Computed properties of CsMgIrCl6 (P312)

This crystal was modelled from RbMgIrCl6 (P312) by replacing Rb by Cs.

Method
PBEsol: plane-wave DFT (VASP), gave the structure
HSE06: hybrid DFT (Quantum ESPRESSO), at the PBEsol geometry
LDA+SOC: plane-wave DFT (GPAW), at the PBEsol geometry

Computing times, on virtual CPUs of a shared Intel Xeon server
Method | k-points | One run
PBEsol (VASP) | 5×5×4 | not given
LDA+SOC (GPAW) | 5×5×4 | 4 min on 2 CPUs
r2SCAN (VASP) | 5×5×4 | not given
SCAN+rVV10 (VASP) | 5×5×4 | not given
HSE06 (Quantum ESPRESSO) | 3×3×2 | not given
DD-r2SCANH (VASP) | 3×3×2 | not given
HSE06+BSE (VASP) | 5×5×4 | not given
One run is the wall time to compute the 9-atom cell from scratch, at fixed geometry with those k-points, plus any analysis of its bands, orbitals and charges, which differs between methods. One run of DD-r2SCANH (VASP) leaves out the run for its permittivity. The time of a method with +BSE in its name includes its semilocal bands and screening, but not the run whose gap it borrows.

Optical values are for the mean permittivity over polarisations, from direct transitions, broadened by 0.1 eV or more, and lack excitons, local fields and phonons. They have a k-mesh of their own (8×8×6), which can leave them a few per cent off. The onset of absorption is not the band gap. In tests on known crystals, it was typically 23% too low in PBEsol and 8% too low in r2SCAN. For HSE06 they come from the transitions of PBEsol, all moved by the difference between the direct gaps, which can jump by a few tenths of an eV where that gap changes its k-point or its bands. In tests on transparent crystals, the index at 589 nm was typically 11% too high in PBEsol and 6% too high in r2SCAN, and 3 or 4% off with the hybrid HSE06.

Structure
The crystal is trigonal (P312). Its primitive cell in POSCAR format:
CsMgIrCl6
1.0
6.256 0 0
-3.128 5.4178 0
0 0 7.7991
Mg Cl Cs Ir
1 6 1 1
Direct
0.3333 0.6667 0.5
0.3705 0.0186 0.673
0.9814 0.3519 0.673
0.6481 0.6295 0.673
0.9814 0.6295 0.327
0.6481 0.0186 0.327
0.3705 0.3519 0.327
0 0 0
0.6667 0.3333 0.5

Cs has 6 Cl at 3.41 Å; Mg has 6 Cl at 2.49 Å; Ir has 6 Cl at 2.34 Å.

Properties
Property | Method and value
Band gap (eV) | PBEsol gives 2.20, HSE06 gives 3.90, LDA+SOC gives 1.98
Formation energy (eV/atom) | PBEsol gives −1.360
Volume per atom (Å³) | PBEsol gives 29.37
Onset of strong absorption (10 per μm), in eV | PBEsol gives 4.07
Reflectance at 589 nm (%) | PBEsol gives 12.0, HSE06 gives 8.5
Refractive index at 589 nm | PBEsol gives 2.06, HSE06 gives 1.82

In PBEsol the gap is nearly direct; the valence edge is mainly Ir d and Cl p; the conduction edge is mainly Ir d and Cl p. The hybrid DD-r2SCANH in the program VASP disagrees on the band gap, giving 5.67 eV. Excitons were added by the Bethe-Salpeter equation (HSE06+BSE, in VASP), on r2SCAN bands moved rigidly to the gap of HSE06. In tests, such excitons' binding energies lay 10 to 90% above those of published calculations. The ions are held still. In a polar crystal their screening weakens the real binding, at times severalfold if it is well under 1 eV. HSE06's gap is often 1 to 3 eV too narrow in a wide-gap crystal, and about 1 eV in a thin film, which puts the excitons too low by as much, and an index up to 15% too high. In HSE06+BSE, the lowest direct exciton's binding energy is 3.03 eV and the lowest bright exciton's energy is 3.12 eV. The binding energy counts from the smallest direct gap, and that exciton is dark or weak.

Stability
At 0 K, PBEsol finds no imaginary vibration at the zone centre.